Relaxed structures: TaAs

In TaAs, one Ta atom in 18 was replaced by V, Hf or W. All runs used one cell of 36 atoms, in which the atoms and the lattice relaxed.

V substituting for Ta in TaAs (I41md), 1 in 18, relaxed in r2SCAN:
{"group": "Imm2", "cell": {"a": 10.281, "b": 10.296, "c": 11.736}, "sites": [["As", "2a", 0, 0, 0.5818], ["As", "2b", 0, 0.5, 0.3328], ["As", "4c", 0.1635, 0, 0.836], ["As", "4c", 0.1673, 0.5, 0.0833], ["As", "4d", 0, 0.1669, 0.3329], ["As", "4d", 0, 0.3336, 0.5826], ["As", "8e", 0.1626, 0.1643, 0.0814], ["As", "8e", 0.1664, 0.3333, 0.8324], ["Ta", "2b", 0, 0.5, 0.7498], ["Ta", "4c", 0.1667, 0, 0.2495], ["Ta", "4c", 0.1672, 0.5, 0.5001], ["Ta", "4d", 0, 0.1666, 0.7495], ["Ta", "4d", 0, 0.3346, 0.0002], ["Ta", "8e", 0.1674, 0.3333, 0.2501], ["Ta", "8e", 0.1676, 0.1678, 0.5], ["V", "2a", 0, 0, 0.0004]]}

V substituting for Ta in TaAs (I41md), 1 in 18, relaxed in PBEsol:
{"group": "Imm2", "cell": {"a": 10.238, "b": 10.276, "c": 11.579}, "sites": [["As", "2a", 0, 0, 0.5815], ["As", "2b", 0, 0.5, 0.3323], ["As", "4c", 0.1633, 0, 0.836], ["As", "4c", 0.1675, 0.5, 0.0831], ["As", "4d", 0, 0.1671, 0.3327], ["As", "4d", 0, 0.3336, 0.5824], ["As", "8e", 0.1621, 0.1641, 0.0809], ["As", "8e", 0.1665, 0.3335, 0.8319], ["Ta", "2b", 0, 0.5, 0.7499], ["Ta", "4c", 0.1664, 0, 0.2497], ["Ta", "4c", 0.1671, 0.5, 0.5006], ["Ta", "4d", 0, 0.1666, 0.7496], ["Ta", "4d", 0, 0.3349, 0.0005], ["Ta", "8e", 0.1676, 0.3332, 0.2503], ["Ta", "8e", 0.1677, 0.168, 0.5006], ["V", "2a", 0, 0, 0.0007]]}

V substituting for Ta in TaAs (I41md), 1 in 18, relaxed in r2SCAN+D3(BJ)-ATM:
{"group": "Imm2", "cell": {"a": 10.254, "b": 10.269, "c": 11.692}, "sites": [["As", "2a", 0, 0, 0.5818], ["As", "2b", 0, 0.5, 0.3327], ["As", "4c", 0.1635, 0, 0.836], ["As", "4c", 0.1674, 0.5, 0.0833], ["As", "4d", 0, 0.1669, 0.3329], ["As", "4d", 0, 0.3336, 0.5826], ["As", "8e", 0.1624, 0.1642, 0.0813], ["As", "8e", 0.1664, 0.3334, 0.8324], ["Ta", "2b", 0, 0.5, 0.7498], ["Ta", "4c", 0.1666, 0, 0.2496], ["Ta", "4c", 0.1671, 0.5, 0.5001], ["Ta", "4d", 0, 0.1666, 0.7495], ["Ta", "4d", 0, 0.3347, 0.0002], ["Ta", "8e", 0.1674, 0.3333, 0.2502], ["Ta", "8e", 0.1676, 0.1679, 0.5001], ["V", "2a", 0, 0, 0.0004]]}

Hf substituting for Ta in TaAs (I41md), 1 in 18, relaxed in r2SCAN:
{"group": "Imm2", "cell": {"a": 10.326, "b": 10.358, "c": 11.756}, "sites": [["As", "2a", 0, 0, 0.4168], ["As", "2b", 0, 0.5, 0.1676], ["As", "4c", 0.1662, 0, 0.6679], ["As", "4c", 0.1671, 0.5, 0.9175], ["As", "4d", 0, 0.1685, 0.1681], ["As", "4d", 0, 0.3335, 0.4178], ["As", "8e", 0.167, 0.3337, 0.667], ["As", "8e", 0.1687, 0.1693, 0.9165], ["Hf", "2a", 0, 0, 0.9991], ["Ta", "2b", 0, 0.5, 0.7501], ["Ta", "4c", 0.1672, 0, 0.2505], ["Ta", "4c", 0.1674, 0.5, 0.4998], ["Ta", "4d", 0, 0.1675, 0.7494], ["Ta", "4d", 0, 0.3341, 0.0003], ["Ta", "8e", 0.1659, 0.166, 0.5001], ["Ta", "8e", 0.1663, 0.3332, 0.2502]]}

Hf substituting for Ta in TaAs (I41md), 1 in 18, relaxed in PBEsol:
{"group": "Imm2", "cell": {"a": 10.274, "b": 10.321, "c": 11.633}, "sites": [["As", "2a", 0, 0, 0.4173], ["As", "2b", 0, 0.5, 0.1677], ["As", "4c", 0.1661, 0, 0.6683], ["As", "4c", 0.1671, 0.5, 0.9178], ["As", "4d", 0, 0.1682, 0.1683], ["As", "4d", 0, 0.3335, 0.418], ["As", "8e", 0.1672, 0.3338, 0.6672], ["As", "8e", 0.1685, 0.1693, 0.9168], ["Hf", "2a", 0, 0, 0.9987], ["Ta", "2b", 0, 0.5, 0.7498], ["Ta", "4c", 0.167, 0, 0.2503], ["Ta", "4c", 0.1674, 0.5, 0.4994], ["Ta", "4d", 0, 0.1678, 0.7491], ["Ta", "4d", 0, 0.334, 0], ["Ta", "8e", 0.1659, 0.166, 0.5], ["Ta", "8e", 0.1663, 0.3332, 0.2498]]}

Hf substituting for Ta in TaAs (I41md), 1 in 18, relaxed in r2SCAN+D3(BJ)-ATM:
{"group": "Imm2", "cell": {"a": 10.298, "b": 10.332, "c": 11.712}, "sites": [["As", "2a", 0, 0, 0.4169], ["As", "2b", 0, 0.5, 0.1676], ["As", "4c", 0.1662, 0, 0.668], ["As", "4c", 0.1671, 0.5, 0.9175], ["As", "4d", 0, 0.1685, 0.1681], ["As", "4d", 0, 0.3335, 0.4178], ["As", "8e", 0.167, 0.3337, 0.667], ["As", "8e", 0.1686, 0.1693, 0.9166], ["Hf", "2a", 0, 0, 0.9991], ["Ta", "2b", 0, 0.5, 0.7501], ["Ta", "4c", 0.1672, 0, 0.2505], ["Ta", "4c", 0.1674, 0.5, 0.4998], ["Ta", "4d", 0, 0.1675, 0.7494], ["Ta", "4d", 0, 0.3341, 0.0002], ["Ta", "8e", 0.1659, 0.166, 0.5], ["Ta", "8e", 0.1663, 0.3332, 0.2501]]}

W substituting for Ta in TaAs (I41md), 1 in 18, relaxed in r2SCAN:
{"group": "Imm2", "cell": {"a": 10.301, "b": 10.307, "c": 11.718}, "sites": [["As", "2a", 0, 0, 0.5819], ["As", "2b", 0, 0.5, 0.3332], ["As", "4c", 0.1652, 0, 0.8332], ["As", "4c", 0.1668, 0.5, 0.0832], ["As", "4d", 0, 0.1668, 0.3332], ["As", "4d", 0, 0.3336, 0.5825], ["As", "8e", 0.1647, 0.1654, 0.0822], ["As", "8e", 0.1666, 0.3336, 0.8324], ["Ta", "2b", 0, 0.5, 0.7497], ["Ta", "4c", 0.1665, 0, 0.2496], ["Ta", "4c", 0.1674, 0.5, 0.5003], ["Ta", "4d", 0, 0.1662, 0.75], ["Ta", "4d", 0, 0.3343, 0.0002], ["Ta", "8e", 0.1665, 0.333, 0.2506], ["Ta", "8e", 0.1673, 0.1673, 0.4998], ["W", "2a", 0, 0, 0.9998]]}

W substituting for Ta in TaAs (I41md), 1 in 18, relaxed in PBEsol:
{"group": "Imm2", "cell": {"a": 10.256, "b": 10.263, "c": 11.604}, "sites": [["As", "2a", 0, 0, 0.5817], ["As", "2b", 0, 0.5, 0.3329], ["As", "4c", 0.1654, 0, 0.8329], ["As", "4c", 0.1668, 0.5, 0.083], ["As", "4d", 0, 0.1668, 0.3331], ["As", "4d", 0, 0.3335, 0.5824], ["As", "8e", 0.1648, 0.1655, 0.0819], ["As", "8e", 0.1667, 0.3337, 0.8321], ["Ta", "2b", 0, 0.5, 0.75], ["Ta", "4c", 0.1662, 0, 0.2498], ["Ta", "4c", 0.1672, 0.5, 0.5005], ["Ta", "4d", 0, 0.1663, 0.7503], ["Ta", "4d", 0, 0.3343, 0.0003], ["Ta", "8e", 0.1665, 0.333, 0.2507], ["Ta", "8e", 0.1673, 0.1673, 0.5001], ["W", "2a", 0, 0, 0.9999]]}

W substituting for Ta in TaAs (I41md), 1 in 18, relaxed in r2SCAN+D3(BJ)-ATM:
{"group": "Imm2", "cell": {"a": 10.276, "b": 10.279, "c": 11.675}, "sites": [["As", "2a", 0, 0, 0.5818], ["As", "2b", 0, 0.5, 0.3332], ["As", "4c", 0.1653, 0, 0.8331], ["As", "4c", 0.1668, 0.5, 0.0832], ["As", "4d", 0, 0.1668, 0.3331], ["As", "4d", 0, 0.3336, 0.5825], ["As", "8e", 0.1648, 0.1654, 0.0821], ["As", "8e", 0.1666, 0.3336, 0.8324], ["Ta", "2b", 0, 0.5, 0.7497], ["Ta", "4c", 0.1664, 0, 0.2496], ["Ta", "4c", 0.1674, 0.5, 0.5004], ["Ta", "4d", 0, 0.1662, 0.75], ["Ta", "4d", 0, 0.3343, 0.0002], ["Ta", "8e", 0.1665, 0.333, 0.2506], ["Ta", "8e", 0.1673, 0.1673, 0.4999], ["W", "2a", 0, 0, 0.9998]]}
